Relaxed structures: Ga2PAs

Biaxial strain was applied to Ga2PAs in the (001) plane. Positive strain is tensile. Indices refer to the conventional cell of the ordered crystal (Cm). On the cubic axes of the simpler crystal in which P and As aren't told apart, (001) is of the type {311}. The atoms and the rest of the lattice relaxed, so that the only stress is the imposed one.

Ga2PAs (Cm), relaxed in PBE (VASP):
{"group": "Cm", "cell": {"a": 13.182, "b": 3.977, "c": 6.889, "beta": 100.03}, "sites": [["As", "2a", 0.0636, 0, 0.6907], ["As", "2a", 0.3119, 0, 0.4351], ["Ga", "2a", 0.0028, 0.5, 0.4924], ["Ga", "2a", 0.2458, 0.5, 0.2415], ["Ga", "2a", 0.2542, 0, 0.7588], ["Ga", "2a", 0.4973, 0.5, 0.0071], ["P", "2a", 0.0613, 0.5, 0.1838], ["P", "2a", 0.3131, 0.5, 0.9405]]}

Ga2PAs (Cm), +1.5% biaxial strain in the (001) plane, relaxed in PBE (VASP):
{"group": "Cm", "cell": {"a": 13.38, "b": 4.036, "c": 6.837, "beta": 100.7}, "sites": [["As", "2a", 0.1877, 0.5, 0.5655], ["As", "2a", 0.436, 0.5, 0.3096], ["Ga", "2a", 0.003, 0, 0.9927], ["Ga", "2a", 0.246, 0.5, 0.2408], ["Ga", "2a", 0.2546, 0, 0.7581], ["Ga", "2a", 0.4975, 0, 0.5071], ["P", "2a", 0.1867, 0, 0.0596], ["P", "2a", 0.4386, 0, 0.8166]]}

Ga2PAs (Cm), +3% biaxial strain in the (001) plane, relaxed in PBE (VASP):
{"group": "Cm", "cell": {"a": 13.578, "b": 4.096, "c": 6.787, "beta": 101.39}, "sites": [["As", "2a", 0.1875, 0.5, 0.566], ["As", "2a", 0.4357, 0.5, 0.3098], ["Ga", "2a", 0.0033, 0, 0.9925], ["Ga", "2a", 0.2461, 0.5, 0.2405], ["Ga", "2a", 0.2548, 0, 0.7577], ["Ga", "2a", 0.4976, 0, 0.5067], ["P", "2a", 0.1865, 0, 0.0597], ["P", "2a", 0.4384, 0, 0.8171]]}

Ga2PAs (Cm), +4.5% biaxial strain in the (001) plane, relaxed in PBE (VASP):
{"group": "Cm", "cell": {"a": 13.776, "b": 4.156, "c": 6.739, "beta": 102.1}, "sites": [["As", "2a", 0.1873, 0.5, 0.5665], ["As", "2a", 0.4355, 0.5, 0.31], ["Ga", "2a", 0.0035, 0, 0.9924], ["Ga", "2a", 0.2462, 0.5, 0.2402], ["Ga", "2a", 0.255, 0, 0.7573], ["Ga", "2a", 0.4977, 0, 0.5062], ["P", "2a", 0.1864, 0, 0.0599], ["P", "2a", 0.4384, 0, 0.8175]]}

Ga2PAs (Cm), +4.5% biaxial strain in the (001) plane, other dimensions held, relaxed in PBE (VASP):
{"group": "Cm", "cell": {"a": 13.775, "b": 4.156, "c": 6.899, "beta": 100.47}, "sites": [["As", "2a", 0.1876, 0.5, 0.5664], ["As", "2a", 0.4358, 0.5, 0.3104], ["Ga", "2a", 0.0032, 0, 0.9924], ["Ga", "2a", 0.2462, 0.5, 0.2405], ["Ga", "2a", 0.2546, 0, 0.7573], ["Ga", "2a", 0.4976, 0, 0.5063], ["P", "2a", 0.1865, 0, 0.0599], ["P", "2a", 0.4384, 0, 0.8168]]}
